Relaxed structures: NaAlSi

In NaAlSi, one Si atom in 8 was replaced by Zn, Ga or Ge. All runs used one cell of 24 atoms, in which the atoms and the lattice relaxed.

Zn substituting for Si in NaAlSi (P4/nmm), 1 in 8, relaxed in r2SCAN (VASP):
{"group": "I4mm", "cell": {"a": 8.225, "c": 14.638}, "sites": [["Al", "8d", 0, 0.2494, 0.9998], ["Al", "8d", 0, 0.2499, 0.5006], ["Na", "2a", 0, 0, 0.3186], ["Na", "2a", 0, 0, 0.8199], ["Na", "4b", 0, 0.5, 0.3186], ["Na", "8c", 0.2488, 0.2488, 0.1809], ["Si", "2a", 0, 0, 0.6049], ["Si", "4b", 0, 0.5, 0.1041], ["Si", "8c", 0.2483, 0.2483, 0.3957], ["Zn", "2a", 0, 0, 0.1033]]}

Zn substituting for Si in NaAlSi (P4/nmm), 1 in 8, relaxed in PBEsol (GPAW):
{"group": "I4mm", "cell": {"a": 8.216, "c": 14.645}, "sites": [["Al", "8d", 0, 0.2487, 0.0002], ["Al", "8d", 0, 0.2499, 0.5003], ["Na", "2a", 0, 0, 0.3181], ["Na", "2a", 0, 0, 0.8194], ["Na", "4b", 0, 0.5, 0.3182], ["Na", "8c", 0.2485, 0.2485, 0.1811], ["Si", "2a", 0, 0, 0.6058], ["Si", "4b", 0, 0.5, 0.1048], ["Si", "8c", 0.2485, 0.2485, 0.3947], ["Zn", "2a", 0, 0, 0.1055]]}

Zn substituting for Si in NaAlSi (P4/nmm), 1 in 8, relaxed in LDA (CP2K):
{"group": "I4mm", "cell": {"a": 8.092, "c": 14.507}, "sites": [["Al", "8d", 0, 0.2469, 0.0003], ["Al", "8d", 0, 0.2504, 0.5001], ["Na", "2a", 0, 0, 0.3162], ["Na", "2a", 0, 0, 0.817], ["Na", "4b", 0, 0.5, 0.3165], ["Na", "8c", 0.2448, 0.2448, 0.1825], ["Si", "2a", 0, 0, 0.6053], ["Si", "4b", 0, 0.5, 0.1046], ["Si", "8c", 0.2488, 0.2488, 0.3945], ["Zn", "2a", 0, 0, 0.1094]]}
